Relaxed structures: In8TeS2Se5

Sheets with different numbers of layers were taken from layered In8TeS2Se5, stacked as in the bulk. Each sheet stands free in vacuum, and its atoms and in-plane lattice relaxed.

In8TeS2Se5 (Pm), relaxed in rVV10 (our DFT code):
{"group": "Pm", "cell": {"a": 9.561, "b": 4.117, "c": 12.756, "beta": 102.51}, "sites": [["In", "1a", 0.2749, 0, 0.6068], ["In", "1a", 0.5037, 0, 0.4975], ["In", "1a", 0.7697, 0, 0.1124], ["In", "1a", 0.997, 0, 0.0018], ["In", "1b", 0.0278, 0.5, 0.3618], ["In", "1b", 0.2506, 0.5, 0.2471], ["In", "1b", 0.5149, 0.5, 0.8627], ["In", "1b", 0.7524, 0.5, 0.7623], ["S", "1b", 0.0081, 0.5, 0.8809], ["S", "1b", 0.1052, 0.5, 0.5688], ["Se", "1a", 0.2692, 0, 0.1139], ["Se", "1a", 0.3266, 0, 0.8235], ["Se", "1a", 0.8405, 0, 0.3301], ["Se", "1b", 0.5209, 0.5, 0.3634], ["Se", "1b", 0.582, 0.5, 0.0802], ["Te", "1a", 0.795, 0, 0.6176]]}

In8TeS2Se5 (Pm), relaxed in r2SCAN+D3(BJ) (our DFT code):
{"group": "Pm", "cell": {"a": 9.59, "b": 4.028, "c": 12.661, "beta": 104.18}, "sites": [["In", "1a", 0.2784, 0, 0.6049], ["In", "1a", 0.5006, 0, 0.4984], ["In", "1a", 0.7721, 0, 0.1116], ["In", "1a", 0.9933, 0, 0.0042], ["In", "1b", 0.0301, 0.5, 0.3601], ["In", "1b", 0.2469, 0.5, 0.2487], ["In", "1b", 0.5196, 0.5, 0.8611], ["In", "1b", 0.7501, 0.5, 0.7634], ["S", "1b", 0.0031, 0.5, 0.8843], ["S", "1b", 0.1105, 0.5, 0.5663], ["Se", "1a", 0.2629, 0, 0.1171], ["Se", "1a", 0.3344, 0, 0.8202], ["Se", "1a", 0.8456, 0, 0.3278], ["Se", "1b", 0.5145, 0.5, 0.3658], ["Se", "1b", 0.5873, 0.5, 0.0771], ["Te", "1a", 0.7891, 0, 0.6198]]}

In8TeS2Se5 (Pm), relaxed in r2SCAN+D4 (our DFT code):
{"group": "Pm", "cell": {"a": 9.642, "b": 4.034, "c": 12.714, "beta": 104.46}, "sites": [["In", "1a", 0.279, 0, 0.6044], ["In", "1a", 0.5002, 0, 0.4986], ["In", "1a", 0.7723, 0, 0.1115], ["In", "1a", 0.9925, 0, 0.0049], ["In", "1b", 0.0305, 0.5, 0.3598], ["In", "1b", 0.2462, 0.5, 0.249], ["In", "1b", 0.5205, 0.5, 0.8607], ["In", "1b", 0.7499, 0.5, 0.7636], ["S", "1b", 0.0018, 0.5, 0.8854], ["S", "1b", 0.1118, 0.5, 0.5655], ["Se", "1a", 0.2615, 0, 0.1179], ["Se", "1a", 0.3361, 0, 0.8193], ["Se", "1a", 0.8467, 0, 0.3273], ["Se", "1b", 0.5132, 0.5, 0.3663], ["Se", "1b", 0.5882, 0.5, 0.0763], ["Te", "1a", 0.7881, 0, 0.6204]]}

A sheet of In8TeS2Se5 (Pm), 1 layer, relaxed in HSE06+D3 (VASP):
16
Lattice="4.0237 0 0 0 13.8964 0 0 0 18.6684" pbc="T T F"
Se 2.012 3.344 6.54
Se 0 6.885 6.575
Se 0 13.713 6.628
S 2.012 10.308 6.831
In 2.012 1.033 7.838
In 0 4.528 7.785
In 2.012 8.006 7.872
In 0 11.412 7.93
In 2.012 1.138 10.625
In 0 4.512 10.575
In 2.012 7.933 10.662
In 0 11.409 10.724
S 2.012 3.43 11.675
Se 0 6.771 11.912
Se 2.012 10.222 11.958
Te 0 13.838 12.162

A sheet of In8TeS2Se5 (Pm), 1 layer, relaxed in rVV10 (our DFT code):
16
Lattice="4.0962 0 0 0 14.1177 0 0 0 18.6684" pbc="T T F"
Se 2.048 3.394 6.474
Se 0 7 6.511
Se 0 13.927 6.562
S 2.048 10.475 6.784
In 2.048 1.045 7.815
In 0 4.599 7.756
In 2.048 8.133 7.852
In 0 11.596 7.917
In 2.048 1.152 10.644
In 0 4.582 10.589
In 2.048 8.058 10.684
In 0 11.595 10.754
S 2.048 3.483 11.723
Se 0 6.875 11.975
Se 2.048 10.385 12.025
Te 0 14.066 12.225

A sheet of In8TeS2Se5 (Pm), 1 layer, relaxed in r2SCAN+D3(BJ) (our DFT code):
16
Lattice="4.0227 0 0 0 13.8676 0 0 0 18.6684" pbc="T T F"
Se 2.011 3.335 6.529
Se 0 6.872 6.56
Se 0 13.684 6.617
S 2.011 10.29 6.822
In 2.011 1.029 7.84
In 0 4.518 7.782
In 2.011 7.986 7.872
In 0 11.391 7.936
In 2.011 1.132 10.624
In 0 4.503 10.569
In 2.011 7.915 10.659
In 0 11.387 10.727
S 2.011 3.424 11.685
Se 0 6.756 11.922
Se 2.011 10.199 11.969
Te 0 13.813 12.176

A sheet of In8TeS2Se5 (Pm), 2 layers, relaxed in HSE06+D3 (VASP):
32
Lattice="4.0266 0 0 0 13.9076 0 0 0 27.0595" pbc="T T F"
Se 2.013 3.355 6.448
Se 0 6.886 6.491
Se 0 13.726 6.531
S 2.013 10.313 6.73
In 2.013 1.04 7.736
In 0 4.528 7.701
In 2.013 8.013 7.778
In 0 11.419 7.824
In 2.013 1.147 10.52
In 0 4.506 10.494
In 2.013 7.939 10.568
In 0 11.419 10.616
S 2.013 3.429 11.595
Se 0 6.775 11.814
Se 2.013 10.234 11.85
Te 0 13.851 12.039
Se 2.013 7.836 15.034
Se 0 4.296 15.098
Se 0 11.378 15.087
S 2.013 0.903 15.333
In 2.013 5.513 16.303
In 0 9.011 16.276
In 0 2.013 16.422
In 2.013 12.505 16.372
In 2.013 5.622 19.093
In 0 9 19.065
In 0 2.006 19.215
In 2.013 12.432 19.16
S 2.013 7.912 20.155
Se 2.013 0.818 20.447
Se 0 11.262 20.401
Te 0 4.439 20.639

A sheet of In8TeS2Se5 (Pm), 2 layers, relaxed in rVV10 (our DFT code):
32
Lattice="4.1069 0 0 0 14.1449 0 0 0 27.0595" pbc="T T F"
Se 2.053 3.411 6.467
Se 0 6.997 6.517
Se 0 13.953 6.542
S 2.053 10.482 6.761
In 2.053 1.049 7.787
In 0 4.595 7.765
In 2.053 8.143 7.839
In 0 11.61 7.882
In 2.053 1.164 10.614
In 0 4.572 10.604
In 2.053 8.069 10.672
In 0 11.621 10.719
S 2.053 3.479 11.741
Se 0 6.884 11.962
Se 2.053 10.41 11.991
Te 0 14.099 12.176
Se 0 4.365 14.919
Se 2.053 7.979 14.892
Se 0 11.576 14.96
S 2.053 0.926 15.205
In 2.053 5.598 16.176
In 0 9.162 16.185
In 0 2.06 16.321
In 2.053 12.726 16.283
In 2.053 5.718 19.014
In 0 9.155 19.015
In 2.053 12.648 19.113
In 0 2.05 19.159
S 2.053 8.041 20.124
Se 2.053 0.843 20.431
Se 0 11.457 20.392
Te 0 4.532 20.608

A sheet of In8TeS2Se5 (Pm), 2 layers, relaxed in r2SCAN+D3(BJ) (our DFT code):
32
Lattice="4.0266 0 0 0 13.8749 0 0 0 27.0595" pbc="T T F"
Se 2.013 3.348 6.482
Se 0 6.868 6.529
Se 0 13.691 6.56
S 2.013 10.287 6.766
In 2.013 1.034 7.777
In 0 4.513 7.751
In 2.013 7.989 7.829
In 0 11.392 7.874
In 0 4.492 10.542
In 2.013 1.144 10.557
In 2.013 7.917 10.615
In 0 11.396 10.663
S 2.013 3.419 11.66
Se 0 6.757 11.876
Se 2.013 10.211 11.908
Te 0 13.828 12.093
Se 0 4.286 15.024
Se 2.013 7.821 14.977
Se 0 11.351 15.033
S 2.013 0.904 15.278
In 2.013 5.495 16.25
In 0 8.988 16.237
In 2.013 12.475 16.331
In 0 2.015 16.378
In 2.013 5.608 19.038
In 0 8.98 19.02
In 2.013 12.401 19.115
In 0 2.004 19.168
S 2.013 7.893 20.121
Se 2.013 0.818 20.411
Se 0 11.237 20.372
Te 0 4.435 20.602

A sheet of In8TeS2Se5 (Pm), 2 layers, relaxed in r2SCAN+D4 (our DFT code):
32
Lattice="4.0313 0 0 0 13.8912 0 0 0 27.0595" pbc="T T F"
Se 2.016 3.353 6.45
Se 0 6.88 6.495
Se 0 13.709 6.531
S 2.016 10.302 6.739
In 2.016 1.037 7.746
In 0 4.522 7.715
In 2.016 8.001 7.795
In 0 11.409 7.844
In 2.016 1.147 10.528
In 0 4.502 10.508
In 2.016 7.929 10.584
In 0 11.412 10.636
S 2.016 3.427 11.623
Se 0 6.768 11.843
Se 2.016 10.224 11.878
Te 0 13.847 12.066
Se 2.016 7.826 15.007
Se 0 4.289 15.06
Se 0 11.362 15.061
S 2.016 0.902 15.31
In 2.016 5.5 16.284
In 0 8.996 16.264
In 0 2.013 16.409
In 2.016 12.485 16.359
In 2.016 5.612 19.074
In 0 8.989 19.051
In 2.016 12.412 19.146
In 0 2.003 19.202
S 2.016 7.902 20.15
Se 2.016 0.814 20.443
Se 0 11.248 20.401
Te 0 4.437 20.635
